Relaxed structures: La2Zn3AlGe4

The amount of Cd in La2Zn3AlGe4 was varied, by putting it in place of one Zn atom (5-fold site) in cells of 40 and 20 atoms. In each cell the atoms and the lattice relaxed.

La2Zn3AlGe4 (P-4m2), relaxed in r2SCAN:
{"group": "P-4m2", "cell": {"a": 4.547, "c": 9.778}, "sites": [["Al", "1b", 0.5, 0.5, 0], ["Ge", "1c", 0.5, 0.5, 0.5], ["Ge", "1d", 0, 0, 0.5], ["Ge", "2g", 0, 0.5, 0.1264], ["La", "2g", 0, 0.5, 0.7414], ["Zn", "1a", 0, 0, 0], ["Zn", "2g", 0, 0.5, 0.3784]]}

La2Zn3AlGe4 (P-4m2), relaxed in HSE06:
{"group": "P-4m2", "cell": {"a": 4.54, "c": 9.89}, "sites": [["Al", "1b", 0.5, 0.5, 0], ["Ge", "1c", 0.5, 0.5, 0.5], ["Ge", "1d", 0, 0, 0.5], ["Ge", "2g", 0, 0.5, 0.1269], ["La", "2g", 0, 0.5, 0.7419], ["Zn", "1a", 0, 0, 0], ["Zn", "2g", 0, 0.5, 0.3768]]}

La2Zn3AlGe4 (P-4m2), relaxed in HISS:
{"group": "P-4m2", "cell": {"a": 4.518, "c": 9.881}, "sites": [["Al", "1b", 0.5, 0.5, 0], ["Ge", "1c", 0.5, 0.5, 0.5], ["Ge", "1d", 0, 0, 0.5], ["Ge", "2g", 0, 0.5, 0.1274], ["La", "2g", 0, 0.5, 0.7416], ["Zn", "1a", 0, 0, 0], ["Zn", "2g", 0, 0.5, 0.3768]]}

Cd substituting for Zn (5-fold site) in La2Zn3AlGe4 (P-4m2), 8.33% Cd, relaxed in PBEsol:
40
Lattice="9.0433 0 0 0.0001 9.0252 0 4.5216 -4.5126 9.753" pbc="T T T"
Al 2.227 2.256 0.011
Al 6.816 2.256 0.011
Zn 4.522 4.549 0.017
Zn 9.043 4.536 0.004
Al 2.24 6.769 0
Al 6.803 6.769 0
Zn 4.522 8.988 0.017
Zn 9.043 9.002 0.004
Ge 2.252 -0.008 1.247
Ge 6.791 -0.008 1.247
Ge 2.252 4.521 1.247
Ge 6.792 4.521 1.247
La 4.522 2.256 2.466
La 9.043 2.256 2.482
La 4.522 6.769 2.483
La 9.043 6.769 2.575
Zn 2.266 0.006 3.682
Zn 6.778 0.006 3.682
Zn 2.266 4.507 3.682
Zn 6.778 4.507 3.682
Ge 9.043 0.101 4.832
Ge 9.043 4.412 4.832
Ge 2.363 6.769 4.834
Ge 6.68 6.769 4.834
Ge 4.522 0.013 4.866
Ge 2.274 2.256 4.867
Ge 6.769 2.256 4.867
Ge 4.522 4.5 4.866
Zn 4.522 2.256 6.05
Zn 4.522 -2.256 6.088
Cd 9.043 -2.256 6.106
Zn 9.043 2.256 6.089
La 6.753 0.027 7.238
La 11.334 0.027 7.238
La 6.753 4.485 7.238
La 11.334 4.485 7.238
Ge 4.522 -2.256 8.516
Ge 4.522 2.256 8.486
Ge 9.043 2.256 8.516
Ge 9.043 -2.256 8.66

Cd substituting for Zn (5-fold site) in La2Zn3AlGe4 (P-4m2), 8.33% Cd, relaxed in r2SCAN:
40
Lattice="9.1416 0 0 0 9.1163 0 4.5708 -4.5582 9.8235" pbc="T T T"
Al 2.253 2.279 0.011
Al 6.889 2.279 0.011
Zn 4.571 4.596 0.017
Zn 9.142 4.585 0.003
Al 2.263 6.837 0
Al 6.879 6.837 0
Zn 4.571 9.079 0.017
Zn 9.142 9.09 0.003
Ge 2.275 -0.011 1.245
Ge 6.867 -0.011 1.245
Ge 2.275 4.569 1.245
Ge 6.867 4.569 1.245
La 4.571 2.279 2.489
La 9.142 2.279 2.506
La 4.571 6.837 2.513
La 9.142 6.837 2.608
Zn 2.288 0.004 3.711
Zn 6.854 0.004 3.711
Zn 2.288 4.554 3.711
Zn 6.854 4.554 3.711
Ge 4.571 0.019 4.9
Ge 9.142 0.111 4.868
Ge 2.304 2.279 4.903
Ge 6.838 2.279 4.903
Ge 9.142 4.447 4.868
Ge 4.571 4.539 4.9
Ge 2.396 6.837 4.872
Ge 6.745 6.837 4.872
Zn 4.571 -2.279 6.13
Cd 9.142 -2.279 6.146
Zn 4.571 2.279 6.093
Zn 9.142 2.279 6.131
La 6.826 0.028 7.28
La 11.457 0.028 7.28
La 6.826 4.53 7.28
La 11.457 4.53 7.28
Ge 4.571 -2.279 8.59
Ge 4.571 2.279 8.558
Ge 9.142 2.279 8.588
Ge 9.142 -2.279 8.732

Cd substituting for Zn (5-fold site) in La2Zn3AlGe4 (P-4m2), 8.33% Cd, relaxed in HSE06:
40
Lattice="9.0877 0 0 0 9.1814 0 4.5438 -4.5907 9.9008" pbc="T T T"
Al 2.243 2.295 0.028
Al 6.845 2.295 0.028
Zn 4.544 4.622 0.007
Al 2.246 6.886 0.017
Al 6.842 6.886 0.017
Zn 4.544 9.15 0.007
Ge 2.261 -0.011 1.257
Ge 6.827 -0.011 1.257
Ge 2.261 4.602 1.257
Ge 6.827 4.602 1.257
La 4.544 2.295 2.516
La 9.088 2.295 2.527
La 4.544 6.886 2.532
La 9.088 6.886 2.634
Zn 2.273 0.002 3.729
Zn 6.815 0.002 3.729
Zn 2.273 4.588 3.729
Zn 6.815 4.588 3.729
Ge 4.544 0.015 4.941
Ge 9.088 0.111 4.921
Ge 2.28 2.295 4.933
Ge 6.808 2.295 4.933
Ge 9.088 4.48 4.921
Ge 4.544 4.575 4.941
Ge 2.377 6.886 4.906
Ge 6.71 6.886 4.906
Zn 4.544 2.295 6.14
Zn 4.544 -2.295 6.192
Cd 9.088 -2.295 6.197
Zn 9.088 2.295 6.2
La 6.781 0.033 7.331
La 11.394 0.033 7.331
La 6.781 4.557 7.331
La 11.394 4.557 7.331
Ge 4.544 2.295 8.614
Ge 4.544 -2.295 8.658
Ge 9.088 2.295 8.663
Ge 9.088 -2.295 8.784
Zn 4.544 0.028 9.892
Zn 4.544 4.562 9.892

Cd substituting for Zn (5-fold site) in La2Zn3AlGe4 (P-4m2), 8.33% Cd, relaxed in HISS:
40
Lattice="9.0474 0 0 0 9.1308 0 4.5237 -4.5654 9.8944" pbc="T T T"
Al 2.235 2.283 0.026
Al 6.812 2.283 0.026
Zn 4.524 4.596 0.011
Al 2.234 6.848 0.016
Al 6.814 6.848 0.016
Zn 4.524 9.1 0.011
Ge 2.251 -0.012 1.263
Ge 6.797 -0.012 1.263
Ge 2.251 4.577 1.263
Ge 6.797 4.577 1.263
La 4.524 2.283 2.518
La 9.047 2.283 2.525
La 4.524 6.848 2.532
La 9.047 6.848 2.641
Zn 2.263 0.003 3.726
Zn 6.785 0.003 3.726
Zn 2.263 4.562 3.726
Zn 6.785 4.562 3.726
Ge 4.524 0.017 4.935
Ge 9.047 0.117 4.916
Ge 2.27 2.283 4.933
Ge 6.777 2.283 4.933
Ge 9.047 4.449 4.916
Ge 4.524 4.548 4.935
Ge 2.372 6.848 4.905
Ge 6.676 6.848 4.905
Zn 4.524 2.283 6.137
Zn 4.524 -2.283 6.19
Cd 9.047 -2.283 6.187
Zn 9.047 2.283 6.2
La 6.751 0.032 7.321
La 11.344 0.032 7.321
La 6.751 4.533 7.321
La 11.344 4.533 7.321
Ge 4.524 -2.283 8.648
Ge 4.524 2.283 8.602
Ge 9.047 2.283 8.654
Ge 9.047 -2.283 8.767
Zn 4.524 0.031 9.889
Zn 4.524 4.535 9.889

Cd substituting for Zn (5-fold site) in La2Zn3AlGe4 (P-4m2), 16.7% Cd, relaxed in PBEsol:
20
Lattice="4.5365 -4.5081 0 -4.5366 -4.508 0 0 4.508 -9.8352" pbc="T T T"
Zn 0 0.058 -9.812
Al -2.216 2.254 -9.824
Al 2.216 2.254 -9.824
Zn 0 4.45 -9.812
Ge -2.268 0 -8.571
Ge 2.268 0 -8.571
La 0 -2.254 -7.405
La 0 2.254 -7.238
Zn -2.268 0 -6.138
Zn 2.268 0 -6.138
Ge 0 -4.417 -4.977
Ge -2.176 -2.254 -4.967
Ge 2.176 -2.254 -4.967
Ge 0 -0.091 -4.977
Cd 0 -6.762 -3.672
Zn 0 -2.254 -3.689
La -2.268 -4.508 -2.528
La 2.268 -4.508 -2.528
Ge 0 -2.254 -1.282
Ge 0 -6.762 -1.102

Cd substituting for Zn (5-fold site) in La2Zn3AlGe4 (P-4m2), 16.7% Cd, relaxed in r2SCAN:
20
Lattice="4.5852 -4.5715 0 -4.5852 -4.5714 0 0 4.5715 -9.88" pbc="T T T"
Zn 0 0.058 -9.86
Al -2.24 2.286 -9.866
Al 2.24 2.286 -9.866
Zn 0 4.514 -9.86
Ge -2.293 0 -8.619
Ge 2.293 0 -8.619
La 0 -2.286 -7.427
La 0 2.286 -7.25
Zn -2.293 0 -6.158
Zn 2.293 0 -6.158
Ge 0 -4.474 -4.995
Ge -2.194 -2.286 -4.991
Ge 2.194 -2.286 -4.991
Ge 0 -0.097 -4.995
Cd 0 -6.857 -3.699
Zn 0 -2.286 -3.709
La -2.293 -4.571 -2.56
La 2.293 -4.571 -2.56
Ge 0 -2.286 -1.275
Ge 0 -6.857 -1.101

Cd substituting for Zn (5-fold site) in La2Zn3AlGe4 (P-4m2), 16.7% Cd, relaxed in HSE06:
20
Lattice="4.5798 -4.5822 0 -4.5799 -4.5822 0 0 4.5822 -9.9511" pbc="T T T"
Zn 0 0.051 -9.936
Al -2.245 2.291 -9.933
Al 2.245 2.291 -9.933
Zn 0 4.531 -9.936
Ge -2.29 0 -8.679
Ge 2.29 0 -8.679
La 0 -2.291 -7.467
La 0 2.291 -7.302
Zn -2.29 0 -6.212
Zn 2.29 0 -6.212
Ge 0 -4.488 -5.025
Ge -2.195 -2.291 -5.026
Ge 2.195 -2.291 -5.026
Ge 0 -0.094 -5.025
Cd 0 -6.873 -3.726
Zn 0 -2.291 -3.718
La -2.29 -4.582 -2.585
La 2.29 -4.582 -2.585
Ge 0 -2.291 -1.28
Ge 0 -6.873 -1.127

Cd substituting for Zn (5-fold site) in La2Zn3AlGe4 (P-4m2), 16.7% Cd, relaxed in HISS:
20
Lattice="4.5587 -4.5631 0 -4.5588 -4.5631 0 0 4.5631 -9.9382" pbc="T T T"
Zn 0 0.052 -9.923
Al -2.233 2.282 -9.92
Al 2.233 2.282 -9.92
Zn 0 4.511 -9.923
Ge -2.279 0 -8.663
Ge 2.279 0 -8.663
La 0 -2.282 -7.456
La 0 2.282 -7.283
Zn -2.279 0 -6.204
Zn 2.279 0 -6.204
Ge 0 -4.466 -5.017
Ge -2.181 -2.282 -5.019
Ge 2.181 -2.282 -5.019
Ge 0 -0.098 -5.017
Cd 0 -6.845 -3.724
Zn 0 -2.282 -3.712
La -2.279 -4.563 -2.589
La 2.279 -4.563 -2.589
Ge 0 -2.282 -1.283
Ge 0 -6.845 -1.131
